Relaxed structures: Ti3MoSi4

In Ti3MoSi4, every Ti atom was replaced by Zr, Nb or Hf. Each began in the structure of Ti3MoSi4, and the atoms and the lattice relaxed within its symmetry.

Hf3MoSi4 (Pm), spin-polarized, relaxed in PBE (GPAW):
{"group": "Pm", "cell": {"a": 5.145, "b": 3.862, "c": 6.656, "beta": 91.24}, "sites": [["Hf", "1a", 0.6332, 0, 0.675], ["Hf", "1a", 0.8678, 0, 0.176], ["Hf", "1b", 0.3728, 0.5, 0.3236], ["Mo", "1b", 0.1263, 0.5, 0.8226], ["Si", "1a", 0.1406, 0, 0.5587], ["Si", "1a", 0.3503, 0, 0.0276], ["Si", "1b", 0.6394, 0.5, 0.9528], ["Si", "1b", 0.8695, 0.5, 0.4637]]}
